Relaxed structures from a DFT study of Er on Mo's site in MoS2 (P63/mmc)

They can include metastable forms and reference structures, such as a clean host or a free molecule. Learned potentials proposed many of the starting structures, and made any amorphous part.

A periodic cell (ErMo17S36, charge -1), relaxed in r2SCAN+rVV10:
54
Lattice="9.5196 0 0 4.7598 8.2442 0 0 0 12.4361" pbc="T T T"
S 1.74 0.828 1.505
S 7.782 0.831 1.495
S 4.76 0.91 1.548
S 9.519 3.842 1.507
S 7.954 6.423 1.539
S 11.096 6.419 1.545
S 3.172 3.668 1.567
S 6.362 3.665 1.568
S 4.763 6.433 1.569
Mo 3.212 1.806 3.104
Mo 6.293 1.808 3.104
Er 9.504 1.82 3.1
Mo 4.763 4.585 3.104
Mo 7.936 4.646 3.105
Mo 11.099 4.63 3.105
Mo 6.407 7.296 3.102
Mo 9.517 7.325 3.105
Mo 12.64 7.294 3.104
S 3.175 3.668 4.641
S 6.361 3.665 4.639
S 4.766 6.431 4.638
S 1.737 0.828 4.701
S 7.787 0.831 4.711
S 4.76 0.91 4.662
S 9.518 3.837 4.701
S 7.952 6.423 4.669
S 11.098 6.418 4.665
S 3.173 1.831 7.77
S 6.346 1.831 7.77
S 9.52 1.832 7.771
S 4.76 4.58 7.771
S 7.932 4.579 7.771
S 11.106 4.58 7.77
S 6.347 7.328 7.772
S 9.521 7.328 7.77
S 12.692 7.328 7.77
Mo 1.591 0.92 9.326
Mo 4.764 0.921 9.325
Mo 7.937 0.92 9.325
Mo 3.177 3.668 9.325
Mo 6.35 3.668 9.326
Mo 9.524 3.669 9.325
Mo 4.764 6.417 9.325
Mo 7.937 6.416 9.325
Mo 11.111 6.416 9.325
S 3.173 1.832 10.881
S 6.346 1.831 10.881
S 9.519 1.833 10.88
S 4.759 4.58 10.88
S 7.933 4.58 10.879
S 11.106 4.581 10.88
S 6.345 7.329 10.88
S 9.52 7.329 10.88
S 12.692 7.329 10.88

A periodic cell (ErMo17S36, charge -1, atomic moments summing to 1.7 μB), relaxed in r2SCAN+rVV10:
54
Lattice="9.5196 0 0 4.7598 8.2442 0 0 0 12.4361" pbc="T T T"
S 1.734 0.829 1.49
S 7.801 0.841 1.485
S 4.771 0.91 1.538
S 9.522 3.823 1.49
S 7.962 6.409 1.53
S 11.095 6.424 1.532
S 3.164 3.662 1.569
S 6.338 3.672 1.558
S 4.764 6.444 1.574
Mo 3.236 1.804 3.105
Mo 6.298 1.83 3.105
Er 9.511 1.822 3.105
Mo 4.747 4.593 3.105
Mo 7.914 4.617 3.105
Mo 11.086 4.649 3.105
Mo 6.435 7.28 3.104
Mo 9.52 7.325 3.105
Mo 12.624 7.303 3.105
S 3.164 3.662 4.641
S 4.764 6.443 4.636
S 1.734 0.828 4.719
S 7.802 0.839 4.724
S 4.772 0.909 4.673
S 6.339 3.672 4.652
S 9.523 3.822 4.72
S 7.962 6.408 4.679
S 11.096 6.423 4.677
S 3.174 1.833 7.77
S 6.346 1.833 7.77
S 9.52 1.832 7.768
S 4.759 4.581 7.767
S 7.932 4.58 7.77
S 11.107 4.58 7.769
S 6.346 7.328 7.771
S 9.52 7.329 7.77
S 12.693 7.329 7.769
Mo 1.59 0.919 9.325
Mo 4.763 0.92 9.325
Mo 7.936 0.92 9.324
Mo 3.177 3.668 9.324
Mo 6.348 3.668 9.324
Mo 9.523 3.667 9.324
Mo 4.762 6.415 9.324
Mo 7.936 6.415 9.324
Mo 11.11 6.415 9.324
S 3.173 1.833 10.88
S 6.347 1.833 10.879
S 9.52 1.832 10.88
S 4.759 4.581 10.881
S 7.932 4.58 10.878
S 11.107 4.581 10.879
S 6.346 7.328 10.878
S 9.52 7.328 10.878
S 12.693 7.328 10.879

A periodic cell (ErMo17S36, charge +1), relaxed in r2SCAN+rVV10:
54
Lattice="9.5196 0 0 4.7598 8.2442 0 0 0 12.4361" pbc="T T T"
S 1.73 0.817 1.497
S 7.778 0.82 1.497
S 9.51 3.836 1.506
S 7.972 6.418 1.53
S 11.086 6.399 1.544
S 4.753 0.917 1.554
S 3.2 3.675 1.571
S 6.361 3.658 1.568
S 4.767 6.45 1.565
Mo 3.196 1.827 3.106
Mo 6.282 1.815 3.116
Er 9.509 1.812 3.106
Mo 4.777 4.606 3.104
Mo 7.942 4.647 3.112
Mo 11.102 4.607 3.109
Mo 6.435 7.293 3.095
Mo 9.517 7.324 3.106
Mo 12.624 7.282 3.092
S 3.196 3.685 4.642
S 6.36 3.665 4.649
S 4.762 6.454 4.636
S 1.734 0.816 4.71
S 7.774 0.827 4.712
S 4.744 0.916 4.66
S 9.509 3.83 4.709
S 7.962 6.429 4.681
S 11.095 6.412 4.665
S 3.176 1.83 7.775
S 6.344 1.828 7.776
S 9.519 1.83 7.774
S 4.76 4.577 7.775
S 7.935 4.579 7.774
S 11.104 4.577 7.772
S 6.347 7.326 7.775
S 9.518 7.328 7.776
S 12.694 7.329 7.773
Mo 1.592 0.921 9.323
Mo 4.765 0.921 9.327
Mo 7.938 0.921 9.324
Mo 3.178 3.669 9.323
Mo 6.353 3.669 9.323
Mo 9.525 3.67 9.324
Mo 4.765 6.419 9.324
Mo 7.937 6.417 9.324
Mo 11.112 6.416 9.321
S 3.168 1.832 10.876
S 6.348 1.833 10.875
S 9.518 1.833 10.873
S 4.757 4.583 10.872
S 7.93 4.582 10.873
S 11.107 4.583 10.873
S 6.346 7.332 10.874
S 9.519 7.326 10.873
S 12.688 7.329 10.872

A periodic cell (ErMo17S36, charge +1, atomic moments summing to 1.7 μB), relaxed in r2SCAN+rVV10:
54
Lattice="9.5196 0 0 4.7598 8.2442 0 0 0 12.4361" pbc="T T T"
S 1.747 0.818 1.499
S 7.791 0.832 1.496
S 4.772 0.903 1.533
S 9.52 3.858 1.505
S 7.958 6.422 1.523
S 11.094 6.43 1.532
S 3.157 3.655 1.574
S 6.36 3.663 1.571
S 4.765 6.425 1.567
Mo 3.233 1.782 3.102
Mo 6.288 1.803 3.112
Er 9.514 1.826 3.106
Mo 4.757 4.578 3.105
Mo 7.919 4.663 3.111
Mo 11.091 4.66 3.106
Mo 6.41 7.274 3.102
Mo 9.519 7.329 3.105
Mo 12.638 7.292 3.099
S 3.154 3.658 4.636
S 6.357 3.666 4.645
S 4.763 6.428 4.641
S 1.752 0.821 4.708
S 7.788 0.836 4.715
S 4.765 0.903 4.678
S 9.515 3.857 4.71
S 7.953 6.433 4.688
S 11.097 6.433 4.678
S 3.174 1.829 7.774
S 6.346 1.829 7.774
S 9.52 1.83 7.774
S 4.76 4.578 7.775
S 7.933 4.578 7.774
S 11.105 4.578 7.773
S 6.346 7.326 7.776
S 9.519 7.328 7.775
S 12.693 7.328 7.773
Mo 1.592 0.921 9.325
Mo 4.765 0.921 9.325
Mo 7.938 0.921 9.324
Mo 3.178 3.668 9.324
Mo 6.352 3.669 9.323
Mo 9.525 3.669 9.323
Mo 4.765 6.418 9.324
Mo 7.937 6.416 9.324
Mo 11.112 6.417 9.322
S 3.171 1.832 10.875
S 6.346 1.832 10.874
S 9.518 1.833 10.873
S 4.758 4.581 10.873
S 7.931 4.581 10.872
S 11.105 4.582 10.873
S 6.345 7.329 10.874
S 9.519 7.328 10.872
S 12.69 7.33 10.873

A periodic cell (ErMo17S36, atomic moments summing to 0.9 μB), relaxed in r2SCAN+rVV10:
54
Lattice="9.5196 0 0 4.7598 8.2442 0 0 0 12.4361" pbc="T T T"
S 1.733 0.825 1.499
S 7.783 0.829 1.496
S 9.514 3.835 1.503
S 7.961 6.423 1.534
S 11.093 6.412 1.545
S 4.756 0.913 1.552
S 3.186 3.672 1.568
S 6.361 3.662 1.567
S 4.765 6.441 1.569
Mo 3.202 1.817 3.105
Mo 6.289 1.812 3.107
Er 9.506 1.815 3.103
Mo 4.769 4.594 3.104
Mo 7.941 4.645 3.106
Mo 11.099 4.616 3.104
Mo 6.421 7.297 3.101
Mo 9.517 7.325 3.105
Mo 12.632 7.289 3.101
S 3.185 3.675 4.641
S 6.361 3.663 4.643
S 4.764 6.441 4.638
S 1.732 0.824 4.708
S 7.783 0.83 4.712
S 4.754 0.912 4.658
S 9.514 3.833 4.705
S 7.958 6.425 4.675
S 11.095 6.414 4.663
S 3.175 1.83 7.772
S 6.345 1.829 7.773
S 9.52 1.83 7.772
S 4.76 4.578 7.773
S 7.934 4.579 7.772
S 11.106 4.578 7.771
S 6.347 7.327 7.774
S 9.52 7.328 7.773
S 12.693 7.328 7.772
Mo 1.592 0.921 9.326
Mo 4.764 0.921 9.326
Mo 7.938 0.921 9.325
Mo 3.177 3.668 9.325
Mo 6.351 3.668 9.325
Mo 9.524 3.669 9.324
Mo 4.764 6.418 9.325
Mo 7.937 6.416 9.325
Mo 11.111 6.416 9.324
S 3.171 1.833 10.88
S 6.346 1.833 10.878
S 9.518 1.833 10.877
S 4.758 4.581 10.877
S 7.932 4.581 10.876
S 11.105 4.582 10.877
S 6.346 7.33 10.878
S 9.519 7.329 10.877
S 12.69 7.33 10.877

A periodic cell (ErMo17S36, charge -3), relaxed in r2SCAN+rVV10:
54
Lattice="9.5196 0 0 4.7598 8.2442 0 0 0 12.4361" pbc="T T T"
S 1.723 0.839 1.468
S 7.799 0.84 1.462
S 4.763 0.904 1.512
S 9.52 3.817 1.468
S 7.943 6.419 1.537
S 11.097 6.423 1.517
S 3.166 3.66 1.558
S 6.356 3.662 1.556
S 4.763 6.424 1.561
Mo 3.223 1.795 3.093
Mo 6.286 1.804 3.091
Er 9.506 1.819 3.095
Mo 4.758 4.578 3.092
Mo 7.932 4.627 3.092
Mo 11.099 4.636 3.091
Mo 6.388 7.299 3.096
Mo 9.52 7.327 3.092
Mo 12.641 7.288 3.094
S 3.166 3.66 4.625
S 6.355 3.661 4.625
S 4.76 6.42 4.629
S 1.725 0.842 4.72
S 7.798 0.838 4.723
S 4.764 0.902 4.67
S 9.523 3.819 4.718
S 7.947 6.418 4.65
S 11.097 6.421 4.666
S 3.175 1.831 7.756
S 6.346 1.831 7.756
S 9.52 1.833 7.754
S 4.76 4.582 7.752
S 7.931 4.578 7.757
S 11.107 4.58 7.755
S 6.343 7.326 7.757
S 9.519 7.329 7.756
S 12.694 7.331 7.753
Mo 1.591 0.919 9.312
Mo 4.765 0.92 9.316
Mo 7.938 0.919 9.314
Mo 3.18 3.668 9.314
Mo 6.348 3.666 9.314
Mo 9.524 3.668 9.315
Mo 4.762 6.413 9.316
Mo 7.936 6.415 9.314
Mo 11.112 6.416 9.313
S 3.173 1.83 10.874
S 6.35 1.829 10.876
S 9.521 1.831 10.873
S 4.762 4.578 10.878
S 7.931 4.578 10.871
S 11.107 4.58 10.872
S 6.344 7.328 10.871
S 9.52 7.326 10.873
S 12.693 7.328 10.872

A periodic cell (ErMo17S36, charge -2, atomic moments summing to 0.8 μB), relaxed in r2SCAN+rVV10:
54
Lattice="9.5196 0 0 4.7598 8.2442 0 0 0 12.4361" pbc="T T T"
S 1.731 0.837 1.49
S 7.79 0.837 1.484
S 4.762 0.91 1.537
S 9.521 3.832 1.493
S 7.951 6.425 1.543
S 11.097 6.422 1.537
S 3.172 3.666 1.569
S 6.36 3.665 1.569
S 4.765 6.429 1.57
Mo 3.217 1.804 3.104
Mo 6.292 1.808 3.104
Er 9.507 1.821 3.103
Mo 4.762 4.584 3.104
Mo 7.935 4.64 3.104
Mo 11.101 4.633 3.104
Mo 6.399 7.299 3.104
Mo 9.519 7.328 3.105
Mo 12.642 7.293 3.104
S 3.172 3.666 4.639
S 6.36 3.664 4.639
S 4.765 6.429 4.639
S 1.731 0.836 4.717
S 7.792 0.835 4.723
S 4.762 0.908 4.673
S 9.521 3.829 4.715
S 7.95 6.424 4.666
S 11.098 6.42 4.672
S 3.174 1.832 7.768
S 6.346 1.832 7.768
S 9.52 1.833 7.768
S 4.76 4.58 7.767
S 7.932 4.58 7.769
S 11.106 4.58 7.768
S 6.345 7.328 7.769
S 9.52 7.329 7.769
S 12.693 7.33 7.767
Mo 1.591 0.92 9.325
Mo 4.764 0.921 9.325
Mo 7.937 0.92 9.325
Mo 3.178 3.668 9.325
Mo 6.349 3.667 9.325
Mo 9.524 3.669 9.325
Mo 4.763 6.415 9.325
Mo 7.936 6.416 9.325
Mo 11.111 6.416 9.325
S 3.173 1.831 10.883
S 6.347 1.831 10.883
S 9.52 1.832 10.882
S 4.76 4.58 10.883
S 7.932 4.579 10.881
S 11.106 4.58 10.881
S 6.345 7.328 10.881
S 9.52 7.328 10.881
S 12.692 7.329 10.882

A periodic cell (ErMo37S76, charge -1), relaxed in r2SCAN+rVV10:
114
Lattice="-11.1062 -8.2442 0 1.5866 -13.7404 0 -3.1732 -5.4962 12.4361" pbc="T T T"
S -9.519 -18.112 1.518
S -4.786 -15.596 1.548
S -7.923 -15.492 1.55
S -3.24 -12.851 1.549
S -0.176 -12.925 1.516
S -9.526 -12.784 1.545
S -6.345 -12.821 1.54
S -7.869 -10.119 1.547
S -4.722 -10.085 1.547
S -9.336 -7.429 1.521
S -6.265 -7.356 1.548
S -3.14 -7.33 1.549
S -0.01 -7.243 1.547
S -1.595 -4.55 1.549
S -6.371 -18.336 1.573
S -1.649 -15.623 1.55
S -1.558 -10.086 1.571
S -11.108 -10.043 1.572
S -4.777 -4.602 1.55
Mo -6.248 -20.201 3.108
Er -9.522 -20.148 3.105
Mo -4.782 -17.424 3.108
Mo -7.929 -17.299 3.107
Mo -3.217 -14.683 3.107
Mo -0.086 -14.708 3.107
Mo -9.522 -14.595 3.107
Mo -6.339 -14.63 3.107
Mo -1.674 -11.951 3.106
Mo -11.112 -11.876 3.107
Mo -7.914 -11.92 3.107
Mo -4.779 -11.913 3.107
Mo -9.43 -9.212 3.108
Mo -6.294 -9.182 3.108
Mo -3.143 -9.164 3.107
Mo -0.004 -9.052 3.106
Mo -4.72 -6.427 3.108
Mo -1.585 -6.369 3.107
Mo -3.204 -3.685 3.108
S -6.372 -18.336 4.642
S -1.558 -10.086 4.642
S -11.109 -10.043 4.643
S -7.752 -21.168 4.693
S -3.19 -18.342 4.665
S -9.52 -18.113 4.694
S -4.786 -15.595 4.667
S -1.649 -15.623 4.664
S -11.115 -15.489 4.667
S -7.923 -15.493 4.664
S -3.239 -12.852 4.665
S -0.175 -12.924 4.697
S -9.526 -12.784 4.669
S -6.345 -12.821 4.674
S -7.869 -10.119 4.667
S -4.722 -10.086 4.668
S -6.266 -7.356 4.668
S -3.14 -7.33 4.666
S -1.595 -4.55 4.665
S -11.107 -22.902 7.77
S -9.518 -20.152 7.765
S -6.343 -20.152 7.769
S -11.107 -17.402 7.768
S -7.931 -17.402 7.767
S -4.758 -17.405 7.771
S -1.585 -17.404 7.775
S -12.692 -14.654 7.773
S -9.519 -14.656 7.77
S -6.345 -14.656 7.771
S -3.171 -14.656 7.77
S -11.107 -11.908 7.772
S -7.933 -11.909 7.771
S -4.76 -11.908 7.77
S -1.588 -11.907 7.768
S -9.519 -9.161 7.769
S -6.346 -9.159 7.769
S -3.172 -9.159 7.769
S -4.758 -6.411 7.772
Mo -9.52 -23.816 9.327
Mo -11.106 -21.068 9.322
Mo -7.932 -21.069 9.324
Mo -12.693 -18.321 9.325
Mo -9.519 -18.32 9.322
Mo -6.346 -18.32 9.325
Mo -3.173 -18.321 9.33
Mo -11.106 -15.573 9.326
Mo -7.932 -15.572 9.326
Mo -4.759 -15.573 9.326
Mo -1.586 -15.572 9.329
Mo -12.692 -12.824 9.331
Mo -9.519 -12.824 9.327
Mo -6.346 -12.824 9.326
Mo -3.173 -12.824 9.326
Mo -7.933 -10.077 9.326
Mo -4.76 -10.076 9.325
Mo -6.346 -7.329 9.326
Mo -3.173 -7.329 9.327
S -11.105 -22.897 10.883
S -7.933 -22.899 10.882
S -12.692 -20.152 10.881
S -9.519 -20.151 10.878
S -6.345 -20.151 10.882
S -11.105 -17.405 10.879
S -7.933 -17.404 10.88
S -4.76 -17.403 10.884
S -1.586 -17.403 10.888
S -12.692 -14.658 10.884
S -9.519 -14.656 10.883
S -6.344 -14.656 10.883
S -3.174 -14.654 10.884
S -11.104 -11.907 10.885
S -7.932 -11.907 10.883
S -4.76 -11.906 10.881
S -6.346 -9.16 10.882
S -3.173 -9.159 10.882
S -4.759 -6.414 10.885

A periodic cell (ErMo37S76, atomic moments summing to 0.9 μB), relaxed in r2SCAN+rVV10:
114
Lattice="-11.1062 -8.2442 0 1.5866 -13.7404 0 -3.1732 -5.4962 12.4361" pbc="T T T"
S -9.522 -18.115 1.517
S -4.787 -15.593 1.546
S -1.657 -15.625 1.543
S -7.923 -15.497 1.549
S -3.248 -12.853 1.541
S -0.185 -12.93 1.514
S -9.526 -12.781 1.544
S -6.347 -12.819 1.542
S -7.865 -10.116 1.545
S -4.719 -10.08 1.546
S -9.343 -7.424 1.516
S -3.141 -7.33 1.546
S -0.009 -7.236 1.545
S -4.775 -4.602 1.548
S -1.592 -4.548 1.549
S -6.361 -18.328 1.567
S -1.553 -10.091 1.578
S -11.11 -10.033 1.577
S -6.27 -7.349 1.55
Er -9.525 -20.155 3.107
Mo -6.254 -20.184 3.108
Mo -4.775 -17.421 3.108
Mo -7.917 -17.308 3.107
Mo -3.22 -14.683 3.108
Mo -0.108 -14.723 3.107
Mo -9.521 -14.593 3.107
Mo -6.341 -14.63 3.108
Mo -1.697 -11.962 3.108
Mo -11.109 -11.874 3.107
Mo -7.918 -11.918 3.107
Mo -4.778 -11.909 3.108
Mo -9.413 -9.202 3.107
Mo -6.293 -9.181 3.108
Mo -3.141 -9.161 3.108
Mo 0.011 -9.035 3.108
Mo -4.717 -6.426 3.108
Mo -1.591 -6.369 3.108
Mo -3.204 -3.686 3.108
S -6.361 -18.328 4.649
S -1.552 -10.091 4.639
S -11.11 -10.033 4.638
S -7.757 -21.165 4.699
S -3.188 -18.342 4.668
S -9.522 -18.115 4.698
S -4.787 -15.593 4.67
S -1.657 -15.625 4.672
S -11.116 -15.48 4.67
S -7.923 -15.497 4.666
S -3.248 -12.854 4.675
S -0.185 -12.929 4.701
S -9.526 -12.781 4.671
S -6.347 -12.819 4.674
S -7.865 -10.116 4.67
S -4.72 -10.08 4.67
S -6.271 -7.349 4.666
S -3.14 -7.33 4.67
S -1.592 -4.547 4.666
S -11.107 -22.903 7.771
S -9.519 -20.153 7.765
S -6.344 -20.152 7.769
S -11.107 -17.402 7.769
S -7.931 -17.402 7.769
S -4.758 -17.405 7.772
S -1.586 -17.404 7.777
S -12.692 -14.654 7.773
S -9.519 -14.656 7.771
S -6.345 -14.656 7.772
S -3.171 -14.657 7.773
S -11.107 -11.907 7.773
S -7.933 -11.908 7.772
S -4.759 -11.907 7.772
S -1.588 -11.908 7.77
S -9.519 -9.162 7.769
S -6.346 -9.159 7.77
S -3.171 -9.159 7.771
S -4.758 -6.411 7.773
Mo -9.519 -23.816 9.326
Mo -11.106 -21.069 9.323
Mo -7.932 -21.069 9.322
Mo -12.692 -18.32 9.326
Mo -9.519 -18.32 9.322
Mo -6.346 -18.32 9.325
Mo -3.173 -18.32 9.33
Mo -11.105 -15.572 9.326
Mo -7.932 -15.572 9.326
Mo -4.759 -15.572 9.327
Mo -1.586 -15.572 9.331
Mo -12.692 -12.824 9.331
Mo -9.519 -12.824 9.326
Mo -6.346 -12.824 9.327
Mo -3.173 -12.824 9.327
Mo -7.932 -10.076 9.326
Mo -4.759 -10.075 9.326
Mo -6.346 -7.328 9.326
Mo -3.172 -7.327 9.328
S -11.104 -22.898 10.882
S -7.933 -22.899 10.88
S -12.691 -20.153 10.88
S -9.519 -20.152 10.876
S -6.346 -20.153 10.88
S -11.104 -17.405 10.879
S -7.933 -17.405 10.879
S -4.761 -17.404 10.883
S -1.586 -17.404 10.888
S -12.691 -14.658 10.884
S -9.519 -14.656 10.882
S -6.345 -14.656 10.882
S -3.174 -14.655 10.883
S -11.104 -11.907 10.883
S -7.932 -11.908 10.881
S -4.759 -11.907 10.881
S -6.346 -9.16 10.881
S -3.173 -9.159 10.882
S -4.76 -6.414 10.883

A periodic cell (ErMo37S76, charge -3), relaxed in r2SCAN+rVV10:
114
Lattice="-11.1062 -8.2442 0 1.5866 -13.7404 0 -3.1732 -5.4962 12.4361" pbc="T T T"
S -9.523 -18.146 1.488
S -1.636 -15.609 1.546
S -7.934 -15.519 1.546
S -3.223 -12.851 1.545
S -0.154 -12.914 1.489
S -9.526 -12.794 1.55
S -6.349 -12.825 1.543
S -7.89 -10.107 1.544
S -9.368 -7.418 1.486
S -6.294 -7.354 1.546
S -0.008 -7.269 1.545
S -6.368 -18.336 1.571
S -4.787 -15.592 1.551
S -11.111 -10.052 1.572
S -4.734 -10.09 1.55
S -1.566 -10.088 1.572
S -3.15 -7.334 1.552
S -4.779 -4.602 1.552
S -1.598 -4.558 1.552
Er -9.518 -20.153 3.108
Mo -6.268 -20.185 3.107
Mo -4.778 -17.42 3.107
Mo -7.923 -17.323 3.107
Mo -3.21 -14.679 3.107
Mo -0.069 -14.709 3.108
Mo -9.524 -14.613 3.107
Mo -6.353 -14.637 3.107
Mo -11.114 -11.888 3.108
Mo -7.917 -11.914 3.107
Mo -4.776 -11.923 3.107
Mo -1.666 -11.941 3.107
Mo -9.455 -9.213 3.108
Mo -6.311 -9.181 3.107
Mo -3.154 -9.167 3.107
Mo -0.014 -9.073 3.107
Mo -4.734 -6.434 3.107
Mo -1.584 -6.38 3.108
Mo -3.206 -3.679 3.107
S -6.368 -18.336 4.643
S -11.111 -10.053 4.644
S -1.566 -10.088 4.643
S -7.781 -21.159 4.729
S -3.192 -18.343 4.663
S -9.523 -18.146 4.727
S -4.786 -15.592 4.664
S -1.637 -15.61 4.668
S -11.115 -15.514 4.67
S -7.933 -15.519 4.669
S -3.223 -12.851 4.67
S -0.154 -12.914 4.727
S -9.526 -12.795 4.665
S -6.349 -12.826 4.671
S -7.89 -10.107 4.671
S -4.734 -10.09 4.664
S -6.293 -7.355 4.669
S -3.15 -7.334 4.663
S -1.598 -4.558 4.663
S -11.106 -22.902 7.768
S -9.519 -20.152 7.761
S -6.343 -20.149 7.768
S -11.108 -17.403 7.767
S -7.929 -17.404 7.767
S -4.757 -17.404 7.77
S -1.586 -17.404 7.775
S -12.693 -14.653 7.771
S -9.52 -14.655 7.768
S -6.345 -14.656 7.769
S -3.171 -14.657 7.77
S -11.107 -11.908 7.77
S -7.933 -11.909 7.77
S -4.759 -11.907 7.77
S -1.587 -11.907 7.767
S -9.52 -9.161 7.766
S -6.346 -9.159 7.768
S -3.173 -9.159 7.768
S -4.759 -6.409 7.771
Mo -9.519 -23.816 9.326
Mo -11.106 -21.069 9.322
Mo -7.932 -21.069 9.32
Mo -12.693 -18.321 9.326
Mo -9.52 -18.321 9.32
Mo -6.345 -18.32 9.328
Mo -3.173 -18.32 9.332
Mo -11.106 -15.573 9.326
Mo -7.933 -15.572 9.325
Mo -4.759 -15.572 9.327
Mo -1.586 -15.572 9.331
Mo -12.692 -12.824 9.331
Mo -9.52 -12.825 9.328
Mo -6.346 -12.825 9.327
Mo -3.172 -12.824 9.326
Mo -7.933 -10.076 9.325
Mo -4.759 -10.076 9.326
Mo -6.346 -7.327 9.327
Mo -3.173 -7.329 9.326
S -11.103 -22.898 10.884
S -7.932 -22.898 10.883
S -12.691 -20.153 10.883
S -9.518 -20.152 10.878
S -6.347 -20.153 10.883
S -11.105 -17.405 10.881
S -7.934 -17.404 10.881
S -4.76 -17.402 10.886
S -1.585 -17.403 10.891
S -12.693 -14.658 10.885
S -9.519 -14.657 10.884
S -6.346 -14.656 10.885
S -3.173 -14.655 10.885
S -11.104 -11.906 10.886
S -7.932 -11.907 10.883
S -4.759 -11.908 10.883
S -6.346 -9.16 10.883
S -3.172 -9.16 10.885
S -4.759 -6.413 10.886

A periodic cell (ErMo37S76, charge -2, atomic moments summing to 0.8 μB), relaxed in r2SCAN+rVV10:
114
Lattice="-11.1062 -8.2442 0 1.5866 -13.7404 0 -3.1732 -5.4962 12.4361" pbc="T T T"
S -9.519 -18.126 1.505
S -1.641 -15.615 1.549
S -7.926 -15.504 1.548
S -0.165 -12.919 1.503
S -9.525 -12.789 1.548
S -6.346 -12.822 1.542
S -3.23 -12.849 1.548
S -7.878 -10.112 1.546
S -4.728 -10.086 1.549
S -9.35 -7.422 1.505
S -6.278 -7.354 1.547
S -0.008 -7.256 1.547
S -6.368 -18.334 1.573
S -4.784 -15.592 1.55
S -1.562 -10.085 1.572
S -11.109 -10.047 1.572
S -3.144 -7.33 1.551
S -4.776 -4.6 1.551
S -1.595 -4.553 1.551
Mo -6.257 -20.193 3.108
Er -9.521 -20.15 3.107
Mo -4.778 -17.42 3.108
Mo -7.925 -17.309 3.108
Mo -3.212 -14.679 3.108
Mo -0.075 -14.707 3.108
Mo -9.522 -14.604 3.108
Mo -6.344 -14.633 3.108
Mo -11.111 -11.882 3.108
Mo -7.914 -11.916 3.108
Mo -4.776 -11.916 3.108
Mo -1.669 -11.943 3.107
Mo -9.442 -9.211 3.108
Mo -6.302 -9.18 3.108
Mo -3.148 -9.164 3.108
Mo -0.008 -9.062 3.108
Mo -4.726 -6.429 3.108
Mo -1.583 -6.373 3.108
Mo -3.203 -3.681 3.108
S -6.368 -18.334 4.644
S -1.562 -10.085 4.644
S -11.109 -10.047 4.644
S -7.764 -21.163 4.71
S -3.189 -18.341 4.665
S -9.519 -18.127 4.71
S -4.784 -15.592 4.666
S -1.64 -15.615 4.667
S -11.114 -15.501 4.669
S -7.927 -15.505 4.668
S -0.165 -12.918 4.713
S -9.525 -12.789 4.667
S -6.346 -12.822 4.673
S -3.229 -12.849 4.668
S -7.878 -10.112 4.67
S -4.728 -10.086 4.667
S -6.278 -7.354 4.669
S -3.144 -7.33 4.665
S -1.595 -4.553 4.665
S -11.106 -22.902 7.769
S -9.519 -20.152 7.764
S -6.343 -20.15 7.769
S -11.107 -17.402 7.768
S -7.93 -17.403 7.768
S -4.758 -17.405 7.771
S -1.585 -17.404 7.775
S -12.692 -14.654 7.772
S -9.519 -14.655 7.77
S -6.345 -14.656 7.771
S -3.171 -14.656 7.771
S -11.107 -11.908 7.772
S -7.933 -11.909 7.771
S -4.759 -11.907 7.77
S -1.587 -11.907 7.768
S -9.519 -9.161 7.769
S -6.346 -9.159 7.769
S -3.172 -9.159 7.769
S -4.758 -6.41 7.772
Mo -9.519 -23.817 9.327
Mo -11.106 -21.069 9.323
Mo -7.932 -21.069 9.323
Mo -12.693 -18.321 9.326
Mo -9.519 -18.32 9.322
Mo -6.345 -18.32 9.327
Mo -3.173 -18.321 9.331
Mo -11.106 -15.573 9.327
Mo -7.932 -15.572 9.326
Mo -4.759 -15.572 9.327
Mo -1.586 -15.572 9.33
Mo -12.692 -12.824 9.332
Mo -9.519 -12.824 9.328
Mo -6.346 -12.825 9.327
Mo -3.173 -12.824 9.327
Mo -7.933 -10.077 9.326
Mo -4.76 -10.076 9.326
Mo -6.346 -7.328 9.327
Mo -3.173 -7.329 9.327
S -11.104 -22.898 10.884
S -7.932 -22.899 10.883
S -12.691 -20.152 10.883
S -9.518 -20.152 10.878
S -6.346 -20.152 10.883
S -11.105 -17.405 10.881
S -7.934 -17.404 10.881
S -4.76 -17.402 10.885
S -1.586 -17.403 10.89
S -12.692 -14.658 10.885
S -9.519 -14.656 10.884
S -6.345 -14.656 10.884
S -3.174 -14.654 10.885
S -11.104 -11.906 10.886
S -7.932 -11.907 10.884
S -4.759 -11.907 10.883
S -6.346 -9.16 10.883
S -3.173 -9.159 10.884
S -4.759 -6.413 10.886

A periodic cell (ErMo17S36, charge +1), relaxed in HSE06:
54
Lattice="9.5196 0 0 4.7598 8.2442 0 0 0 12.4361" pbc="T T T"
S 1.76 0.812 1.514
S 7.775 0.824 1.513
S 4.768 0.898 1.546
S 9.519 3.872 1.52
S 7.958 6.425 1.538
S 11.089 6.429 1.544
S 3.156 3.654 1.595
S 6.361 3.657 1.594
S 4.761 6.427 1.589
Mo 3.244 1.776 3.104
Mo 6.275 1.791 3.112
Er 9.515 1.827 3.106
Mo 4.76 4.58 3.105
Mo 7.922 4.677 3.109
Mo 11.093 4.671 3.106
Mo 6.421 7.269 3.101
Mo 9.52 7.33 3.105
Mo 12.622 7.285 3.099
S 3.154 3.657 4.616
S 6.36 3.66 4.621
S 4.759 6.429 4.618
S 1.762 0.814 4.693
S 7.774 0.827 4.698
S 4.763 0.898 4.666
S 9.516 3.871 4.694
S 7.954 6.432 4.673
S 11.092 6.432 4.665
S 3.176 1.831 7.794
S 6.346 1.83 7.794
S 9.521 1.831 7.792
S 4.761 4.579 7.793
S 7.934 4.58 7.793
S 11.107 4.579 7.792
S 6.348 7.327 7.794
S 9.52 7.329 7.793
S 12.695 7.329 7.792
Mo 1.592 0.92 9.325
Mo 4.765 0.921 9.326
Mo 7.938 0.921 9.324
Mo 3.178 3.669 9.324
Mo 6.352 3.669 9.323
Mo 9.524 3.669 9.323
Mo 4.765 6.417 9.324
Mo 7.938 6.417 9.324
Mo 11.111 6.417 9.322
S 3.172 1.833 10.856
S 6.348 1.834 10.855
S 9.52 1.834 10.855
S 4.759 4.582 10.854
S 7.933 4.582 10.853
S 11.107 4.584 10.853
S 6.347 7.33 10.855
S 9.521 7.329 10.854
S 12.692 7.33 10.854
